Relaxed structures: Pb2AlTaO6

In Pb2AlTaO6, every Pb atom was replaced by Ge, Sr or Ba. Each began in the structure of Pb2AlTaO6, and the atoms and the lattice relaxed within its symmetry.

Pb2AlTaO6 (Pmm2), relaxed in HISS:
{"group": "Pmm2", "cell": {"a": 3.925, "b": 7.804, "c": 3.942}, "sites": [["Al", "1d", 0.5, 0.5, 0.4556], ["O", "1a", 0, 0, 0.4779], ["O", "1b", 0, 0.5, 0.4784], ["O", "1c", 0.5, 0, 0.968], ["O", "1d", 0.5, 0.5, 0.9691], ["O", "2h", 0.5, 0.2529, 0.4755], ["Pb", "2g", 0, 0.2848, 0.9329], ["Ta", "1c", 0.5, 0, 0.4537]]}

Ge2AlTaO6 (Pmm2), unstable to distortion according to a learned potential, relaxed in HISS:
{"group": "Pmm2", "cell": {"a": 3.766, "b": 7.598, "c": 4.066}, "sites": [["Al", "1d", 0.5, 0.5, 0.424], ["Ge", "2g", 0, 0.2979, 0.8375], ["O", "1a", 0, 0, 0.5251], ["O", "1b", 0, 0.5, 0.534], ["O", "1c", 0.5, 0, 0.9923], ["O", "1d", 0.5, 0.5, 0.9893], ["O", "2h", 0.5, 0.26, 0.5225], ["Ta", "1c", 0.5, 0, 0.4349]]}

Sr2AlTaO6 (P4/mmm), unstable to distortion according to a learned potential, relaxed in PBEsol:
{"group": "P4/mmm", "cell": {"a": 3.919, "c": 7.79}, "sites": [["Al", "1d", 0.5, 0.5, 0.5], ["O", "2e", 0, 0.5, 0.5], ["O", "2f", 0, 0.5, 0], ["O", "2h", 0.5, 0.5, 0.2512], ["Sr", "2g", 0, 0, 0.2842], ["Ta", "1c", 0.5, 0.5, 0]]}

Sr2AlTaO6 (P4/mmm), unstable to distortion according to a learned potential, relaxed in HISS:
{"group": "P4/mmm", "cell": {"a": 3.906, "c": 7.783}, "sites": [["Al", "1b", 0, 0, 0.5], ["O", "2e", 0, 0.5, 0.5], ["O", "2f", 0, 0.5, 0], ["O", "2g", 0, 0, 0.2498], ["Sr", "2h", 0.5, 0.5, 0.2848], ["Ta", "1a", 0, 0, 0]]}

Ba2AlTaO6 (P4/mmm), relaxed in PBEsol:
{"group": "P4/mmm", "cell": {"a": 3.99, "c": 7.975}, "sites": [["Al", "1b", 0, 0, 0.5], ["Ba", "2h", 0.5, 0.5, 0.2749], ["O", "2e", 0, 0.5, 0.5], ["O", "2f", 0, 0.5, 0], ["O", "2g", 0, 0, 0.247], ["Ta", "1a", 0, 0, 0]]}

Ba2AlTaO6 (P4/mmm), relaxed in HISS:
{"group": "P4/mmm", "cell": {"a": 3.98, "c": 7.996}, "sites": [["Al", "1b", 0, 0, 0.5], ["Ba", "2h", 0.5, 0.5, 0.2752], ["O", "2e", 0, 0.5, 0.5], ["O", "2f", 0, 0.5, 0], ["O", "2g", 0, 0, 0.2447], ["Ta", "1a", 0, 0, 0]]}

Ba2AlTaO6 (Pmmm), held on the lattice of Pb2AlTaO6, relaxed in PBEsol:
{"group": "Pmmm", "cell": {"a": 3.943, "b": 3.945, "c": 7.814}, "sites": [["Al", "1h", 0.5, 0.5, 0.5], ["Ba", "2q", 0, 0, 0.2742], ["O", "1b", 0.5, 0, 0], ["O", "1d", 0.5, 0, 0.5], ["O", "1e", 0, 0.5, 0], ["O", "1g", 0, 0.5, 0.5], ["O", "2t", 0.5, 0.5, 0.2497], ["Ta", "1f", 0.5, 0.5, 0]]}
